Relaxed structures: PtNiTe2

In PtNiTe2, every Te atom was replaced by S or Se. Each began in the structure of PtNiTe2, and the atoms and the lattice relaxed within its symmetry.

PtNiTe2 (R3m), relaxed in PBE+D3(BJ) (GPAW):
{"group": "R3m", "cell": {"a": 3.879, "c": 18.939}, "sites": [["Ni", "3a", 0, 0, 0.3713], ["Pt", "3a", 0, 0, 0.636], ["Te", "3a", 0, 0, 0.0941], ["Te", "3a", 0, 0, 0.8986]]}

PtNiSe2 (R3m), held on the lattice of PtNiTe2, relaxed in PBE+D3(BJ) (GPAW):
{"group": "R3m", "cell": {"a": 3.879, "c": 18.939}, "sites": [["Ni", "3a", 0, 0, 0.6245], ["Pt", "3a", 0, 0, 0.3663], ["Se", "3a", 0, 0, 0.0941], ["Se", "3a", 0, 0, 0.9152]]}
